Ir2SiGe3 (Pm)

This crystal was built from IrGe2 (Pnnm) by replacing 25% of the Ge by Si in an ordered pattern.

The geometry is from r2SCAN (500 eV cutoff) under symmetry constraints. Values from the hybrid HSE12s, PBEsol and the machine-learned potential PET-OMat-S follow a separate relaxation.

Computing times, on virtual CPUs of a shared AMD EPYC server
Method | k-points | One run
r2SCAN | 7×7×14 | 2.2 min on 1 CPU
PBEsol | 7×7×14 | 86 s on 1 CPU
HSE12s | 6×6×11 | 79 s on 6 CPUs
PET-OMat-S | n/a | under 1 s on 1 CPU
One run is the wall time to compute the 6-atom cell from scratch, at fixed geometry with those k-points, plus any analysis of its bands, orbitals and charges, which differs between methods.

HSE12s tends to make a metal's bands too wide and its moments too large, so a GGA is often nearer to measurement. HSE12s is a refit of the screened hybrid HSE06, with more exact exchange of half the range. The density of states is a broadened average over interpolated bands, and can be 20% or more from the value at the Fermi level itself.

data_Ir2SiGe3
_symmetry_space_group_name_H-M 'Pm'
_symmetry_Int_Tables_number 6
_cell_length_a 5.825
_cell_length_b 2.882
_cell_length_c 5.985
_cell_angle_alpha 90
_cell_angle_beta 90.82
_cell_angle_gamma 90
loop_
_atom_site_label
_atom_site_fract_x
_atom_site_fract_y
_atom_site_fract_z
Si1 0.1836 0 0.3755
Ge1 0.8305 0 0.6113
Ge2 0.6757 0.5 0.1222
Ge3 0.3195 0.5 0.8785
Ir1 0.0028 0 0.014
Ir2 0.4878 0.5 0.4985

Property | r2SCAN | HSE12s | PBEsol | PET-OMat-S
Formation energy (eV/atom) | −0.277 | n/a | −0.314 | −0.289
Volume per atom (Å³) | 16.74 | 16.45 | 16.53 | 17.10
Bulk modulus (GPa) | n/a | n/a | 159 | 139
Density of states within 0.4 eV of E_F (states/eV per atom) | 0.36 | 0.28 | 0.39 | n/a
Shear modulus (GPa) | n/a | n/a | 75 | 59
Debye temperature from elasticity (K) | n/a | n/a | 348 | 312

It has no band gap in r2SCAN, and the states at the Fermi level are mainly Ge p and Ir d. It has none in HSE12s either.

At 0 K, r2SCAN finds no imaginary vibration at the zone centre. Its r2SCAN energy of mixing from IrGe2 and IrSi2 in the Pnnm structure is −4 meV/atom.